Relaxed structures: Na2TlPSe4

In Na2TlPSe4, every P atom was replaced by As or Sb. Each began in the structure of Na2TlPSe4, and the atoms and the lattice relaxed within its symmetry.

Na2TlPSe4 (I-42m), relaxed in r2SCAN-L (VASP):
{"group": "I-42m", "cell": {"a": 7.398, "c": 8.298}, "sites": [["Na", "4d", 0, 0.5, 0.25], ["P", "2b", 0, 0, 0.5], ["Se", "8i", 0.1772, 0.1772, 0.3522], ["Tl", "2a", 0, 0, 0]]}

Na2TlAsSe4 (I-42m), relaxed in PBEsol (our DFT code):
{"group": "I-42m", "cell": {"a": 7.505, "c": 7.969}, "sites": [["As", "2b", 0, 0, 0.5], ["Na", "4d", 0, 0.5, 0.25], ["Se", "8i", 0.1849, 0.1849, 0.3412], ["Tl", "2a", 0, 0, 0]]}

Na2TlAsSe4 (I-42m), relaxed in r2SCAN-L (VASP):
{"group": "I-42m", "cell": {"a": 7.471, "c": 8.436}, "sites": [["As", "2b", 0, 0, 0.5], ["Na", "4d", 0, 0.5, 0.25], ["Se", "8i", 0.1848, 0.1848, 0.3472], ["Tl", "2a", 0, 0, 0]]}

Na2TlAsSe4 (I-42m), relaxed in HSE06 (VASP):
{"group": "I-42m", "cell": {"a": 7.525, "c": 8.4}, "sites": [["As", "2b", 0, 0, 0.5], ["Na", "4d", 0, 0.5, 0.25], ["Se", "8i", 0.1812, 0.1812, 0.347], ["Tl", "2a", 0, 0, 0]]}

Na2TlAsSe4 (I-42m), relaxed in LDA (CP2K):
{"group": "I-42m", "cell": {"a": 7.409, "c": 7.78}, "sites": [["As", "2b", 0, 0, 0.5], ["Na", "4d", 0, 0.5, 0.25], ["Se", "8i", 0.1883, 0.1883, 0.3393], ["Tl", "2a", 0, 0, 0]]}

Na2TlSbSe4 (I-42m), relaxed in PBEsol (our DFT code):
{"group": "I-42m", "cell": {"a": 7.613, "c": 8.149}, "sites": [["Na", "4d", 0, 0.5, 0.25], ["Sb", "2b", 0, 0, 0.5], ["Se", "8i", 0.1942, 0.1942, 0.333], ["Tl", "2a", 0, 0, 0]]}

Na2TlSbSe4 (I-42m), relaxed in LDA (GPAW):
{"group": "I-42m", "cell": {"a": 7.486, "c": 7.942}, "sites": [["Na", "4d", 0, 0.5, 0.25], ["Sb", "2b", 0, 0, 0.5], ["Se", "8i", 0.1971, 0.1971, 0.3315], ["Tl", "2a", 0, 0, 0]]}

Na2TlSbSe4 (I-42m), relaxed in r2SCAN-L (VASP):
{"group": "I-42m", "cell": {"a": 7.58, "c": 8.605}, "sites": [["Na", "4d", 0, 0.5, 0.25], ["Sb", "2b", 0, 0, 0.5], ["Se", "8i", 0.1943, 0.1943, 0.3401], ["Tl", "2a", 0, 0, 0]]}

Na2TlSbSe4 (I-42m), relaxed in HSE06 (VASP):
{"group": "I-42m", "cell": {"a": 7.639, "c": 8.589}, "sites": [["Na", "4d", 0, 0.5, 0.25], ["Sb", "2b", 0, 0, 0.5], ["Se", "8i", 0.1907, 0.1907, 0.3397], ["Tl", "2a", 0, 0, 0]]}

Na2TlSbSe4 (I-42m), held on the lattice of Na2TlPSe4, relaxed in r2SCAN (our DFT code):
{"group": "I-42m", "cell": {"a": 7.424, "c": 8.239}, "sites": [["Na", "4d", 0, 0.5, 0.25], ["Sb", "2b", 0, 0, 0.5], ["Se", "8i", 0.199, 0.199, 0.3388], ["Tl", "2a", 0, 0, 0]]}

Na2TlSbSe4 (I-42m), held on the lattice of Na2TlPSe4, relaxed in PBEsol (our DFT code):
{"group": "I-42m", "cell": {"a": 7.417, "c": 7.952}, "sites": [["Na", "4d", 0, 0.5, 0.25], ["Sb", "2b", 0, 0, 0.5], ["Se", "8i", 0.2007, 0.2007, 0.3341], ["Tl", "2a", 0, 0, 0]]}

Na2TlSbSe4 (I-42m), held on the lattice of Na2TlPSe4, relaxed in r2SCAN-L (VASP):
{"group": "I-42m", "cell": {"a": 7.397, "c": 8.301}, "sites": [["Na", "4d", 0, 0.5, 0.25], ["Sb", "2b", 0, 0, 0.5], ["Se", "8i", 0.2001, 0.2001, 0.3393], ["Tl", "2a", 0, 0, 0]]}

Na2TlSbSe4 (I-42m), held on the lattice of Na2TlPSe4, relaxed in HSE06 (VASP):
{"group": "I-42m", "cell": {"a": 7.44, "c": 8.318}, "sites": [["Na", "4d", 0, 0.5, 0.25], ["Sb", "2b", 0, 0, 0.5], ["Se", "8i", 0.1969, 0.1969, 0.3393], ["Tl", "2a", 0, 0, 0]]}

Na2TlSbSe4 (I-42m), held on the lattice of Na2TlPSe4, relaxed in LDA (CP2K):
{"group": "I-42m", "cell": {"a": 7.318, "c": 7.778}, "sites": [["Na", "4d", 0, 0.5, 0.25], ["Sb", "2b", 0, 0, 0.5], ["Se", "8i", 0.2039, 0.2039, 0.3324], ["Tl", "2a", 0, 0, 0]]}
